Orthorhombic Mo2PtNi from first principles

Mo2PtNi was modelled from Fe2PtNi (Pmmm; itself made from FePt by substitution) by replacing Fe by Mo.

PBEsol: plane-wave DFT (GPAW), gave the structure
PET-OMat-S: machine-learned potential, relaxed for itself

Computing times, on virtual CPUs of a shared Intel Xeon server
Method | k-points | One run
PBEsol (GPAW) | 15×11×7 | 2.1 min on 4 CPUs
r2SCAN (VASP) | 15×11×7 | not given
PET-OMat-S | n/a | under 1 s on 1 CPU
One run is the wall time to compute the 4-atom cell from scratch, at fixed geometry with those k-points, plus any analysis of its bands, orbitals and charges, which differs between methods.

The properties listed below are for a state with no moment on Ni. The Fermi velocity is from interpolated bands, which at times puts it 10 to 20% too low. The density of states is a broadened average over interpolated bands, and can be 20% or more from the value at the Fermi level itself.

The crystal is orthorhombic (Pmmm). Its primitive cell in POSCAR format:
Mo2PtNi
1.0
0 -2.6584 0
0 0 3.9563
-5.2845 0 0
Mo Ni Pt
2 1 1
Direct
0 0 0.7646
0 0 0.2354
0.5 0.5 0
0.5 0.5 0.5

Property | PBEsol | PET-OMat-S
Formation energy (eV/atom) | −0.164 | −0.146
Volume per atom (Å³) | 13.89 | 14.36
Bulk modulus (GPa) | n/a | 238
Density of states at E_F (states/eV per atom) | 0.83 | n/a
Mean Fermi velocity (10⁵ m/s) | 3.5 | n/a

It has no band gap in PBEsol, and the states at the Fermi level are mainly Mo d and Ni d. The force field EAM has no result, as it relaxes the crystal to another structure.

At 0 K, PET-OMat-S finds no imaginary vibration in a supercell of 64 atoms.